Relaxed structures: TiTa2Co9

The amount of Ru in TiTa2Co9 was varied, by putting it in place of one Co atom (site 1 of 5) in cells of 36 and 12 atoms. In each cell the atoms and the lattice relaxed.

TiTa2Co9 (P3m1), spin-polarized, relaxed in r2SCAN+rVV10 (VASP) (doubtful):
{"group": "P3m1", "cell": {"a": 4.694, "c": 7.698}, "sites": [["Co", "1b", "1/3", "2/3", 0.5615], ["Co", "1c", "2/3", "1/3", 0.0049], ["Co", "1c", "2/3", "1/3", 0.498], ["Co", "3d", 0.0104, 0.5052, 0.2538], ["Co", "3d", 0.3269, 0.1635, 0.7457], ["Ta", "1a", 0, 0, 0.0672], ["Ta", "1b", "1/3", "2/3", 0.9181], ["Ti", "1a", 0, 0, 0.452]]}

Ru substituting for Co (site 1 of 5) in TiTa2Co9 (P3m1), 3.7% Ru, spin-polarized, relaxed in PBEsol (VASP):
{"group": "P31m", "cell": {"a": 8.026, "c": 7.577}, "sites": [["Co", "1a", 0, 0, 0.9971], ["Co", "2b", "1/3", "2/3", 0.4986], ["Co", "2b", "1/3", "2/3", 0.9955], ["Co", "3c", 0, 0.1706, 0.2469], ["Co", "3c", 0, 0.6682, 0.4442], ["Co", "3c", 0, 0.8272, 0.7528], ["Co", "6d", 0.1637, 0.6669, 0.7474], ["Co", "6d", 0.165, 0.4994, 0.2508], ["Ru", "1a", 0, 0, 0.501], ["Ta", "3c", 0, 0.3344, 0.9247], ["Ta", "3c", 0, 0.6663, 0.0934], ["Ti", "3c", 0, 0.3432, 0.5461]]}

Ru substituting for Co (site 1 of 5) in TiTa2Co9 (P3m1), 11.1% Ru, spin-polarized, relaxed in PBEsol (VASP):
12
Lattice="4.6493 0 0 -2.3247 4.0264 0 0 0 7.6631" pbc="T T T"
Co 2.325 1.342 0.029
Ta 0 0 0.585
Co -1.126 2.034 1.892
Co 1.126 2.034 1.892
Co 0 3.985 1.892
Ti 0 0 3.463
Ru 2.325 1.342 3.84
Co 0 2.684 4.267
Co 1.138 0.657 5.781
Co 3.511 0.657 5.781
Co 2.325 2.712 5.781
Ta 0 2.684 6.946

Ru substituting for Co (site 1 of 5) in TiTa2Co9 (P3m1), 11.1% Ru, spin-polarized, relaxed in r2SCAN+rVV10 (VASP) (doubtful):
12
Lattice="4.7094 0 0 -2.3547 4.0784 0 0 0 7.7914" pbc="T T T"
Co 2.355 1.359 0.013
Ta 0 0 0.561
Co -1.133 2.065 1.903
Co 1.133 2.065 1.903
Co 0 4.027 1.903
Ti 0 0 3.56
Ru 2.355 1.359 3.868
Co 0 2.719 4.38
Co 1.145 0.661 5.882
Co 3.565 0.661 5.882
Co 2.355 2.757 5.882
Ta 0 2.719 7.117
